Relaxed structures: SrMgSeTe

Films of SrMgSeTe with (11-20) faces were cut to different thicknesses. Each has the bulk's composition, and bare surfaces. The in-plane lattice was held at the bulk's, and all atoms relaxed.

The (11-20) surface of SrMgSeTe (R3m), 4.3 Å film, relaxed in PBE (GPAW):
8
Lattice="7.5207 0.0007 0 -2.4968 7.077 0 0 0 15.1672" pbc="T T F"
Te 3.56 5.56 6.185
Se 1.456 1.575 6.586
Sr -1.159 3.417 6.57
Mg 3.679 0.065 7.377
Mg 2.431 3.603 7.79
Se 0.208 5.113 8.581
Sr -2.408 6.955 8.597
Te 4.808 2.022 8.983

The (11-20) surface of SrMgSeTe (R3m), 6.5 Å film, relaxed in PBE (GPAW):
12
Lattice="7.5207 0.0007 0 -2.4968 7.077 0 0 0 17.3343" pbc="T T F"
Sr -0.16 3.75 6.2
Te 2.833 5.251 6.227
Se 1.47 1.445 6.658
Mg 3.624 0.17 7.099
Te 5.057 2.191 8.667
Mg 2.413 3.323 8.667
Se -0.122 5.349 8.667
Sr 4.748 6.833 8.667
Mg 3.624 0.17 10.235
Se 1.47 1.445 10.676
Sr -0.16 3.75 11.135
Te 2.833 5.251 11.107

The (11-20) surface of SrMgSeTe (R3m), 8.7 Å film, relaxed in PBE (GPAW):
16
Lattice="7.5207 0.0007 0 -2.4968 7.077 0 0 0 19.5015" pbc="T T F"
Te 3.501 5.604 6.009
Sr -1.135 3.374 6.281
Se 1.538 1.631 6.363
Mg 1.162 7.047 7.071
Mg 2.466 3.647 7.708
Se 0.125 5.054 8.391
Sr -2.351 7.072 8.498
Te 4.772 1.958 8.657
Te 3.524 5.497 10.845
Sr -1.103 3.534 11.003
Se 1.373 1.515 11.111
Mg 3.715 0.108 11.793
Mg 2.411 3.509 12.431
Se 0.29 5.17 13.139
Sr -2.384 6.912 13.22
Te 4.749 2.066 13.493
